Relaxed structures: As2OS2

In As2OS2, a fraction x of the S atoms was replaced by Se. Every composition used one cell of 10 atoms with 4 of these sites, and the atoms and the lattice relaxed.

As4O2SeS3 (Cm), unstable to distortion according to a learned potential, relaxed in rev-vdW-DF2 (VASP):
{"group": "Cm", "cell": {"a": 10.551, "b": 3.904, "c": 9.716, "beta": 102.42}, "sites": [["As", "2a", 0.1226, 0, 0.374], ["As", "2a", 0.2093, 0, 0.8774], ["As", "2a", 0.2995, 0.5, 0.1303], ["As", "2a", 0.3712, 0.5, 0.6185], ["O", "2a", 0.2475, 0.5, 0.9341], ["O", "2a", 0.2671, 0, 0.0724], ["S", "2a", 0.0981, 0.5, 0.1933], ["S", "2a", 0.3431, 0, 0.4173], ["S", "2a", 0.4044, 0, 0.7982], ["Se", "2a", 0.1372, 0.5, 0.5845]]}

As4O2SeS3 (Cm), unstable to distortion according to a learned potential, relaxed in r2SCAN+D3(BJ) (VASP):
{"group": "Cm", "cell": {"a": 10.599, "b": 3.876, "c": 9.697, "beta": 102.18}, "sites": [["As", "2a", 0.1264, 0, 0.3744], ["As", "2a", 0.2087, 0, 0.88], ["As", "2a", 0.3002, 0.5, 0.1274], ["As", "2a", 0.3671, 0.5, 0.6187], ["O", "2a", 0.2447, 0.5, 0.935], ["O", "2a", 0.2699, 0, 0.0708], ["S", "2a", 0.1052, 0.5, 0.1948], ["S", "2a", 0.3418, 0, 0.4195], ["S", "2a", 0.3974, 0, 0.7971], ["Se", "2a", 0.1386, 0.5, 0.5823]]}

As2OSeS (C2/m), unstable to distortion according to a learned potential, relaxed in rev-vdW-DF2 (VASP):
{"group": "C2/m", "cell": {"a": 10.622, "b": 3.928, "c": 9.786, "beta": 102.92}, "sites": [["As", "4i", 0.1253, 0, 0.3887], ["As", "4i", 0.209, 0, 0.8734], ["O", "4i", 0.2445, 0.5, 0.9317], ["S", "4i", 0.1585, 0.5, 0.5891], ["Se", "4i", 0.0786, 0.5, 0.1949]]}

As2OSeS (C2/m), unstable to distortion according to a learned potential, relaxed in r2SCAN+D3(BJ) (VASP):
{"group": "C2/m", "cell": {"a": 10.65, "b": 3.901, "c": 9.781, "beta": 102.4}, "sites": [["As", "4i", 0.1292, 0, 0.3885], ["As", "4i", 0.2078, 0, 0.8766], ["O", "4i", 0.2401, 0.5, 0.9329], ["S", "4i", 0.1589, 0.5, 0.5867], ["Se", "4i", 0.0868, 0.5, 0.1971]]}

As4O2Se3S (Cm), unstable to distortion according to a learned potential, relaxed in rev-vdW-DF2 (VASP):
{"group": "Cm", "cell": {"a": 10.741, "b": 3.944, "c": 9.896, "beta": 103.27}, "sites": [["As", "2a", 0.1277, 0, 0.3878], ["As", "2a", 0.205, 0, 0.8711], ["As", "2a", 0.2864, 0.5, 0.121], ["As", "2a", 0.3781, 0.5, 0.62], ["O", "2a", 0.236, 0.5, 0.9285], ["O", "2a", 0.2503, 0, 0.0643], ["S", "2a", 0.1622, 0.5, 0.5865], ["Se", "2a", 0.0799, 0.5, 0.1967], ["Se", "2a", 0.3565, 0, 0.4113], ["Se", "2a", 0.4179, 0, 0.8128]]}

As4O2Se3S (Cm), unstable to distortion according to a learned potential, relaxed in r2SCAN+D3(BJ) (VASP):
{"group": "Cm", "cell": {"a": 10.776, "b": 3.917, "c": 9.885, "beta": 102.8}, "sites": [["As", "2a", 0.1318, 0, 0.3876], ["As", "2a", 0.2037, 0, 0.8743], ["As", "2a", 0.2875, 0.5, 0.1181], ["As", "2a", 0.3745, 0.5, 0.6195], ["O", "2a", 0.2321, 0.5, 0.9301], ["O", "2a", 0.2539, 0, 0.0635], ["S", "2a", 0.1633, 0.5, 0.5843], ["Se", "2a", 0.0879, 0.5, 0.1986], ["Se", "2a", 0.3555, 0, 0.4136], ["Se", "2a", 0.4098, 0, 0.8103]]}

As2OSe2 (C2/m), unstable to distortion according to a learned potential, relaxed in HSE06+D3 (VASP):
{"group": "C2/m", "cell": {"a": 10.969, "b": 3.916, "c": 10.036, "beta": 101.83}, "sites": [["As", "4i", 0.1308, 0, 0.382], ["As", "4i", 0.2086, 0, 0.8816], ["O", "4i", 0.2369, 0.5, 0.9347], ["Se", "4i", 0.0962, 0.5, 0.1978], ["Se", "4i", 0.1492, 0.5, 0.5834]]}

As2OSe2 (C2/m), unstable to distortion according to a learned potential, relaxed in rev-vdW-DF2 (VASP):
{"group": "C2/m", "cell": {"a": 10.824, "b": 3.962, "c": 9.995, "beta": 102.63}, "sites": [["As", "4i", 0.1236, 0, 0.3812], ["As", "4i", 0.2099, 0, 0.8772], ["O", "4i", 0.2415, 0.5, 0.9326], ["Se", "4i", 0.0824, 0.5, 0.1917], ["Se", "4i", 0.1479, 0.5, 0.5881]]}
